Relaxed structures: PbSnI4

In a sheet of PbSnI4, every Pb atom was replaced by Zn, Ge or Cd. Each began in the structure of PbSnI4, and the atoms and the in-plane lattice relaxed within its symmetry.

A sheet of ZnSnI4, unstable to distortion according to a learned potential, relaxed in PBE (GPAW):
6
Lattice="7.7245 0 0 0 4.2858 0 0 0 16.5473" pbc="T T F"
I 5.434 0 6.508
I 1.126 2.143 6.624
Zn 0 0 8.274
Sn 3.862 2.143 8.274
I 6.599 2.143 9.923
I 2.29 0 10.039

A sheet of GeSnI4, relaxed in PBE (GPAW):
6
Lattice="7.7321 0 0 0 4.4215 0 0 0 16.5413" pbc="T T F"
I 5.29 0 6.444
I 1.18 2.211 6.518
Ge 0 0 8.271
Sn 3.866 2.211 8.271
I 6.552 2.211 10.023
I 2.442 0 10.098

A sheet of CdSnI4, relaxed in PBE (GPAW):
6
Lattice="7.7905 0 0 0 4.429 0 0 0 16.6717" pbc="T T F"
I 5.338 0 6.524
I 1.192 2.215 6.602
Cd 0 0 8.336
Sn 3.895 2.215 8.336
I 2.453 0 10.148
I 6.599 2.215 10.069

A sheet of CdSnI4, held on the lattice of PbSnI4, relaxed in PBE (GPAW):
6
Lattice="8.0013 0 0 0 4.6194 0 0 0 16.7868" pbc="T T F"
I 5.494 0 6.678
I 1.221 2.31 6.72
Cd 0 0 8.393
Sn 4.001 2.31 8.393
I 2.507 0 10.109
I 6.781 2.31 10.067
